Relaxed structures: MoS2

The crystal structure of MoS2 at 2 GPa was changed from octahedral (1T) to trigonal prismatic (2H) or pyrite. The composition was held, and the atoms and the lattice relaxed at 2 GPa within each structure's symmetry.

MoS2 (P-3m1), at 2 GPa, relaxed in r2SCAN+rVV10 (VASP):
{"group": "P-3m1", "cell": {"a": 3.207, "c": 5.786}, "sites": [["Mo", "1a", 0, 0, 0], ["S", "2d", "1/3", "2/3", 0.2671]]}

MoS2 (P63/mmc), at 2 GPa, relaxed in r2SCAN+rVV10 (VASP):
{"group": "P6_3/mmc", "cell": {"a": 3.158, "c": 12.073}, "sites": [["Mo", "2c", "1/3", "2/3", 0.25], ["S", "4f", "1/3", "2/3", 0.621]]}

MoS2 (P63/mmc), at 2 GPa, relaxed in rev-vdW-DF2 (VASP):
{"group": "P6_3/mmc", "cell": {"a": 3.15, "c": 12.001}, "sites": [["Mo", "2c", "1/3", "2/3", 0.25], ["S", "4f", "1/3", "2/3", 0.6192]]}

MoS2 (Pa-3), at 2 GPa, spin-polarized, relaxed in r2SCAN+rVV10 (VASP):
{"group": "Pa-3", "cell": {"a": 5.934}, "sites": [["Mo", "4a", 0, 0, 0], ["S", "8c", 0.1286, 0.6286, 0.8714]]}

MoS2 (Pa-3), at 2 GPa, spin-polarized, relaxed in rev-vdW-DF2 (VASP):
{"group": "Pa-3", "cell": {"a": 5.888}, "sites": [["Mo", "4a", 0, 0, 0], ["S", "8c", 0.1365, 0.6365, 0.8635]]}
